Crystal record: Tl2FeF5 (P4/mmm)

This crystal was built from Rb2FeF5 (P4/mmm) by replacing Rb by Tl.

VASP relaxed the cell in HSE06, with PBE PAW potentials (F, Fe, Tl_d), a 520 eV cutoff, Gaussian smearing of 0.02 eV, 25% exact exchange screened at 0.2 1/Å, and energies, forces and stresses corrected to twice the k-points along each axis by r2SCAN's change. A copy was also relaxed with r2SCAN (VASP) and the machine-learned potential PET-OMat-S.

Computing times, on virtual CPUs of a shared Intel Xeon server
Method | k-points | One run
HSE06 (VASP) | 2×2×2 | not given
r2SCAN (VASP) | 4×4×4 | not given
mBEEF (VASP) | 4×4×4 | not given
B1WC (VASP) | 2×2×2 | not given
PET-OMat-S | n/a | under 1 s on 1 CPU
PBEsol+DMFT (w2dynamics) | 10×6×6 | 5.7 min on 8 CPUs
One run is the wall time to compute the 16-atom cell from scratch, at fixed geometry with those k-points, plus any analysis of its bands, orbitals and charges, which differs between methods. Semilocal runs correct the energies, forces and stresses of HSE06 (VASP) for a coarse k-mesh, and a single run's time leaves them out. DMFT's k-points and times are for primitive cells, which can have fewer atoms, and one run covers its bands and all the iterations of its loop.

Spin-orbit coupling is left out of the properties listed below, though the crystal holds Tl. The HSE06 k-mesh is coarse, which can put its gap about 0.05 eV off. Bulk Tl2FeF5 was computed with one antiparallel order, which can lower its symmetry. At its relaxed geometry under PBEsol, the parallel order ends about 105 meV per magnetic atom higher, and no other order was tried.

The crystal is tetragonal (P4/mmm). Its 16-atom cell in POSCAR format:
Tl2FeF5
1.0
-3.9586 -4.4926 4.4926
3.9586 -4.4926 -4.4926
3.9586 -4.4926 4.4926
F Fe Tl
10 2 4
Direct
0.75 0 0.25
0.7867 0.7867 0
0.2133 0.2133 0
0.5 0.7867 0.7133
0.5 0.2133 0.2867
0.25 0 0.75
0.2867 0.7867 0.5
0.7133 0.2133 0.5
0 0.7867 0.2133
0 0.2133 0.7867
0 0 0
0.5 0 0.5
0.5 0.5 0.5
0.5 0 0
0 0.5 0
0 0 0.5

Property | HSE06 | r2SCAN | PET-OMat-S
Band gap (eV) | 4.19 | 2.36 | n/a
Formation energy (eV/atom) | −2.272 | −2.299 | n/a
Volume per atom (Å³) | 19.97 | 18.77 | 20.22
Bulk modulus (GPa) | n/a | n/a | 25

In HSE06 the gap is nearly direct; the conduction edge is mainly Fe d. PBEsol in the program GPAW disagrees on the band gap, giving 1.21 eV. Dynamical mean-field theory (PBEsol+DMFT in w2dynamics; U = 7.2 eV and J = 0.82 eV on Fe d; a static U of 12 eV on F p) describes the paramagnet at 600 K. Such results depend on U and J, and a gap is typically 0.6 eV off. The paramagnet is an insulator, whose states are 0% Fe d just below the gap and 97% just above. It has a gap of about 4.8 eV and unscreened d moments of up to 4.8 μB.

At 0 K, PET-OMat-S finds a vibration that is very soft or unstable.